Relaxed structures: YScIn2N4

Shear strain was applied to YScIn2N4 between [001] and [100]. The strain is the decrease of the right angle between them, in hundredths of a radian. Indices refer to the conventional cell of the ordered crystal (I4/mmm). On the tetragonal axes of the simpler crystal in which Sc and Y aren't told apart, [001] is of the type <001> and [100] is of the type <110>. Only the atoms relaxed in the strained cells.

YScIn2N4 (I4/mmm), +1.5% shear strain between [001] and [100], relaxed in PBE (VASP):
{"group": "C2/m", "cell": {"a": 10.491, "b": 4.727, "c": 4.727, "beta": 115.92}, "sites": [["In", "4i", 0.25, 0, 0.7505], ["N", "2b", 0, 0.5, 0], ["N", "2c", 0, 0, 0.5], ["N", "4i", 0.2404, 0, 0.2403], ["Sc", "2a", 0, 0, 0], ["Y", "2d", 0, 0.5, 0.5]]}

YScIn2N4 (I4/mmm), +3% shear strain between [001] and [100], relaxed in PBE (VASP):
{"group": "C2/m", "cell": {"a": 10.428, "b": 4.727, "c": 4.728, "beta": 115.23}, "sites": [["In", "4i", 0.25, 0, 0.751], ["N", "2b", 0, 0.5, 0], ["N", "2c", 0, 0, 0.5], ["N", "4i", 0.2403, 0, 0.2402], ["Sc", "2a", 0, 0, 0], ["Y", "2d", 0, 0.5, 0.5]]}

YScIn2N4 (I4/mmm), +4.5% shear strain between [001] and [100], relaxed in PBE (VASP):
{"group": "C2/m", "cell": {"a": 10.365, "b": 4.727, "c": 4.728, "beta": 114.53}, "sites": [["In", "4i", 0.25, 0, 0.7516], ["N", "2b", 0, 0.5, 0], ["N", "2c", 0, 0, 0.5], ["N", "4i", 0.2403, 0, 0.2402], ["Sc", "2a", 0, 0, 0], ["Y", "2d", 0, 0.5, 0.5]]}
